Relaxed structures: YZn

In YZn, a fraction x of the Y atoms was replaced by Cu. Every composition used one cell of 4 atoms with 2 of these sites, and the atoms and the lattice relaxed.

YZn (Pm-3m), relaxed in rSCAN (VASP):
{"group": "Pm-3m", "cell": {"a": 3.563}, "sites": [["Y", "1a", 0, 0, 0], ["Zn", "1b", 0.5, 0.5, 0.5]]}

YZn (Pm-3m), relaxed in PW91 (SIESTA):
{"group": "Pm-3m", "cell": {"a": 3.556}, "sites": [["Y", "1a", 0, 0, 0], ["Zn", "1b", 0.5, 0.5, 0.5]]}

YCuZn2 (Fm-3m), unstable to distortion according to a learned potential, relaxed in PBEsol (VASP):
{"group": "Fm-3m", "cell": {"a": 6.42}, "sites": [["Cu", "4a", 0, 0, 0], ["Y", "4b", 0, 0, 0.5], ["Zn", "8c", 0.25, 0.25, 0.25]]}

YCuZn2 (Fm-3m), unstable to distortion according to a learned potential, relaxed in rSCAN (VASP):
{"group": "Fm-3m", "cell": {"a": 6.47}, "sites": [["Cu", "4a", 0, 0, 0], ["Y", "4b", 0, 0, 0.5], ["Zn", "8c", 0.25, 0.25, 0.25]]}

YCuZn2 (Fm-3m), unstable to distortion according to a learned potential, relaxed in PW91 (SIESTA):
{"group": "Fm-3m", "cell": {"a": 6.432}, "sites": [["Cu", "4a", 0, 0, 0], ["Y", "4b", 0, 0, 0.5], ["Zn", "8c", 0.25, 0.25, 0.25]]}

CuZn (Pm-3m), relaxed in PW91 (SIESTA):
{"group": "Pm-3m", "cell": {"a": 2.932}, "sites": [["Cu", "1a", 0, 0, 0], ["Zn", "1b", 0.5, 0.5, 0.5]]}
